Relaxed structures: FeRh2Sn

In FeRh2Sn, a fraction x of the Sn atoms was replaced by Pb. Every composition used one cell of 8 atoms with 2 of these sites, and the atoms and the lattice relaxed.

FeRh2Sn (started in I4/mmm), spin-polarized, relaxed in HSE06:
{"group": "Fmmm", "cell": {"a": 5.867, "b": 5.869, "c": 6.923}, "sites": [["Fe", "4a", 0, 0, 0], ["Rh", "8f", 0.25, 0.25, 0.25], ["Sn", "4b", 0, 0, 0.5]]}

Fe2Rh4SnPb (Cmmm), spin-polarized, relaxed in PBEsol:
{"group": "Cmmm", "cell": {"a": 5.796, "b": 7.104, "c": 5.806}, "sites": [["Fe", "2a", 0, 0, 0], ["Fe", "2c", 0, 0.5, 0.5], ["Pb", "2b", 0, 0.5, 0], ["Rh", "8m", 0.25, 0.25, 0.2548], ["Sn", "2d", 0, 0, 0.5]]}

Fe2Rh4SnPb (Cmmm), spin-polarized, relaxed in HSE06:
{"group": "Cmmm", "cell": {"a": 5.898, "b": 6.999, "c": 5.907}, "sites": [["Fe", "2a", 0, 0, 0], ["Fe", "2c", 0, 0.5, 0.5], ["Pb", "2b", 0, 0.5, 0], ["Rh", "8m", 0.25, 0.25, 0.2547], ["Sn", "2d", 0, 0, 0.5]]}

FeRh2Pb (I4/mmm), spin-polarized, relaxed in r2SCAN:
{"group": "I4/mmm", "cell": {"a": 4.177, "c": 7.178}, "sites": [["Fe", "2a", 0, 0, 0], ["Pb", "2b", 0, 0, 0.5], ["Rh", "4d", 0, 0.5, 0.25]]}

FeRh2Pb (I4/mmm), spin-polarized, relaxed in PBEsol:
{"group": "I4/mmm", "cell": {"a": 4.118, "c": 7.205}, "sites": [["Fe", "2a", 0, 0, 0], ["Pb", "2b", 0, 0, 0.5], ["Rh", "4d", 0, 0.5, 0.25]]}

FeRh2Pb (started in I4/mmm), spin-polarized, relaxed in HSE06:
{"group": "Fmmm", "cell": {"a": 5.931, "b": 5.933, "c": 7.085}, "sites": [["Fe", "4a", 0, 0, 0], ["Pb", "4b", 0, 0, 0.5], ["Rh", "8f", 0.25, 0.25, 0.25]]}
